Relaxed structures: Sr2MgH6

Films of Sr2MgH6 with (10-10) faces were cut to different thicknesses. Each has the bulk's composition, and bare surfaces. Indices refer to the conventional cell of the ordered crystal (P-3m1). The in-plane lattice was held at the bulk's, and all atoms relaxed.

The (10-10) surface of Sr2MgH6 (P-3m1), 4.7 Å film, relaxed in PBEsol (VASP):
9
Lattice="5.412 0 0 0 4.1485 0 0 0 16.3518" pbc="T T F"
H 2.706 3.172 6.482
Sr 0 3.042 6.801
H 1.143 0.977 7.44
H 4.269 0.977 7.44
Mg 2.706 0 8.176
H 1.143 3.171 8.912
H 4.269 3.171 8.912
Sr 0 1.107 9.551
H 2.706 0.977 9.87

The (10-10) surface of Sr2MgH6 (P-3m1), 9.4 Å film, relaxed in PBEsol (VASP):
18
Lattice="5.412 0 0 0 4.1485 0 0 0 21.0388" pbc="T T F"
H 2.706 3.179 6.488
Sr 0 3.026 6.906
H 1.102 0.99 7.462
H 4.31 0.99 7.462
Mg 2.706 0.195 8.043
H 1.282 3.189 9.008
H 4.13 3.189 9.008
H 2.706 1.005 9.822
Sr 0 1.065 9.827
H 0 3.143 11.217
Sr 2.706 3.084 11.212
H 1.424 0.96 12.031
H 3.988 0.96 12.031
Mg 0 3.954 12.996
H 1.604 3.158 13.577
H 3.808 3.158 13.577
Sr 2.706 1.123 14.133
H 0 0.97 14.55

The (10-10) surface of Sr2MgH6 (P-3m1), 14.1 Å film, relaxed in PBEsol (VASP):
27
Lattice="5.412 0 0 0 4.1485 0 0 0 25.7259" pbc="T T F"
H 2.706 3.171 6.48
Sr 0 3.02 6.89
H 1.106 0.981 7.455
H 4.306 0.981 7.455
Mg 2.706 0.168 8.052
H 1.279 3.179 9.001
H 4.133 3.179 9.001
H 2.706 0.996 9.827
Sr 0 1.072 9.783
H 0 3.158 11.194
Sr 2.706 3.065 11.267
H 1.449 0.984 12.018
H 3.963 0.984 12.018
Mg 0 0 12.863
H 1.449 3.165 13.707
H 3.963 3.165 13.707
H 0 0.991 14.532
Sr 2.706 1.084 14.459
Sr 0 3.077 15.943
H 2.706 3.153 15.899
H 1.279 0.969 16.725
H 4.133 0.969 16.725
Mg 2.706 3.981 17.674
H 1.106 3.167 18.27
H 4.306 3.167 18.27
Sr 0 1.129 18.836
H 2.706 0.977 19.246

The (10-10) surface of Sr2MgH6 (P-3m1), 18.7 Å film, relaxed in PBEsol (VASP):
36
Lattice="5.412 0 0 0 4.1485 0 0 0 30.4129" pbc="T T F"
H 2.706 3.166 6.475
Sr 0 3.014 6.886
H 1.106 0.975 7.451
H 4.306 0.975 7.451
Mg 2.706 0.164 8.047
H 1.28 3.173 8.997
H 4.132 3.173 8.997
H 2.706 0.99 9.822
Sr 0 1.064 9.784
H 0 3.15 11.19
Sr 2.706 3.06 11.256
H 1.447 0.974 12.018
H 3.965 0.974 12.018
Mg 0 4.125 12.872
H 1.455 3.157 13.703
H 3.957 3.157 13.703
Sr 2.706 1.09 14.414
H 0 0.981 14.537
H 2.706 3.167 15.876
Sr 0 3.059 15.999
H 1.251 0.992 16.71
H 4.161 0.992 16.71
Mg 2.706 0.023 17.541
H 1.259 3.174 18.395
H 4.153 3.174 18.395
H 2.706 0.998 19.222
Sr 0 1.088 19.157
Sr 2.706 3.084 20.629
H 0 3.159 20.591
H 1.426 0.975 21.415
H 3.986 0.975 21.415
Mg 0 3.985 22.366
H 1.6 3.173 22.961
H 3.812 3.173 22.961
Sr 2.706 1.135 23.527
H 0 0.983 23.937
